Relaxed structures: Sn2S3Te

In Sn2S3Te, one Te atom in 4 was replaced by Se or Sb. All runs used one cell of 24 atoms, in which the atoms and the lattice relaxed.

Sn2S3Te (P3m1), relaxed in PBE+D3(BJ) (GPAW):
{"group": "P3m1", "cell": {"a": 3.743, "c": 12.078}, "sites": [["S", "1a", 0, 0, 0.0188], ["S", "1a", 0, 0, 0.4863], ["S", "1c", "2/3", "1/3", 0.2451], ["Sn", "1b", "1/3", "2/3", 0.3647], ["Sn", "1c", "2/3", "1/3", 0.8984], ["Te", "1b", "1/3", "2/3", 0.7367]]}

Se substituting for Te in Sn2S3Te (P3m1), 1 in 4, relaxed in PBE+D3(BJ) (GPAW):
{"group": "P3m1", "cell": {"a": 7.461, "c": 12.055}, "sites": [["S", "1b", "1/3", "2/3", 0.5119], ["S", "1b", "1/3", "2/3", 0.9869], ["S", "1c", "2/3", "1/3", 0.754], ["S", "3d", 0.167, 0.3339, 0.7545], ["S", "3d", 0.3266, 0.1633, 0.9829], ["S", "3d", 0.3323, 0.1661, 0.5122], ["Se", "1a", 0, 0, 0.2438], ["Sn", "1a", 0, 0, 0.6347], ["Sn", "1c", "2/3", "1/3", 0.0966], ["Sn", "3d", 0.0001, 0.5, 0.634], ["Sn", "3d", 0.1654, 0.3308, 0.1077], ["Te", "3d", 0.5031, 0.0063, 0.2661]]}

Sb substituting for Te in Sn2S3Te (P3m1), 1 in 4, relaxed in PBE+D3(BJ) (GPAW):
24
Lattice="7.4423 -0.0241 0.095 -3.742 6.4741 -0.091 0.1623 -0.0858 12.4064" pbc="T T T"
Sn 1.681 1.171 0.739
Sn -0.185 4.303 1.27
Sn 3.588 4.31 1.277
Sn 5.597 1.172 1.445
Te 1.766 5.312 3.275
Te -2.076 5.289 3.435
Sb 1.052 1.608 3.471
Te 3.813 2.258 3.557
S 0.108 -0.022 6.428
S -1.719 3.168 6.373
S 1.942 3.16 6.429
S 0.089 6.411 6.356
Sn -1.779 5.344 7.813
Sn 0.086 2.114 7.928
Sn 3.817 2.096 7.905
Sn 1.928 5.342 7.886
S 0.048 4.294 9.333
S 3.79 4.256 9.331
S 1.956 1.023 9.363
S 5.633 1.027 9.425
S 1.914 3.286 12.036
S 3.718 6.304 12.056
S 5.522 3.228 12.177
S 3.884 -0.05 12.369
